VCr4Mo2 (R-3m)

This crystal was modelled from VMo6 (R-3m) by replacing 66.7% of the Mo by Cr in an ordered pattern.

Method
r2SCAN: meta-GGA DFT (VASP), gave the structure
PBEsol: plane-wave DFT (VASP), relaxed for itself
RPA@r2SCAN: random-phase approximation (VASP), at the r2SCAN geometry
MACE-MPA-0: machine-learned potential, relaxed for itself

Computing times, on virtual CPUs of a shared Intel Xeon server
Method | k-points | One run
r2SCAN (VASP) | 10×10×10 | not given
r2SCAN (GPAW) | 10×10×10 | 13 min on 8 CPUs
PBEsol (VASP) | 10×10×10 | not given
LAK (VASP) | 10×10×10 | not given
RPA@r2SCAN (VASP) | n/a | not given
MACE-MPA-0 | n/a | under 1 s on 1 CPU
One run is the wall time to compute the 7-atom cell from scratch, at fixed geometry with those k-points, plus any analysis of its bands, orbitals and charges, which differs between methods. The RPA's time for a cell covers about twenty starts of its program, on the primitive cell and several k-meshes, which count as one run.

The properties listed below are for a state with no moment on Cr. The RPA's numerical error is about 5 meV per atom in a crystal with a clear gap and 15 in one without, or at times three times that, so it doesn't resolve smaller differences. Its formation energies count from magnetic elements whose own energies can be 0.1 to 0.2 eV per atom off. The density of states is a broadened average over interpolated bands, and can be 20% or more from the value at the Fermi level itself.

Structure
The crystal is trigonal (R-3m). Its primitive cell in POSCAR format:
VCr4Mo2
1.0
-4.1719 0 0
2.086 -3.613 0
2.086 1.2043 5.9646
V Cr Mo
1 4 2
Direct
0 0 0
0.2892 0.1446 0.4337
0.7108 0.8554 0.5663
0.5696 0.2848 0.8544
0.4304 0.7152 0.1456
0.8533 0.4267 0.28
0.1467 0.5733 0.72

Properties
Property | r2SCAN | PBEsol | RPA@r2SCAN | MACE-MPA-0
Formation energy (eV/atom) | 0.161 | 0.002 | −0.010 | 0.012
Volume per atom (Å³) | 12.84 | 12.62 | n/a | 13.25
Bulk modulus (GPa) | n/a | n/a | n/a | 277
Density of states at E_F (states/eV per atom) | 0.55 | 0.60 | n/a | n/a

It has no band gap in r2SCAN.

Stability
At 0 K, MACE-MPA-0 finds no imaginary vibration in a supercell of 56 atoms. In r2SCAN it is unstable against its elements.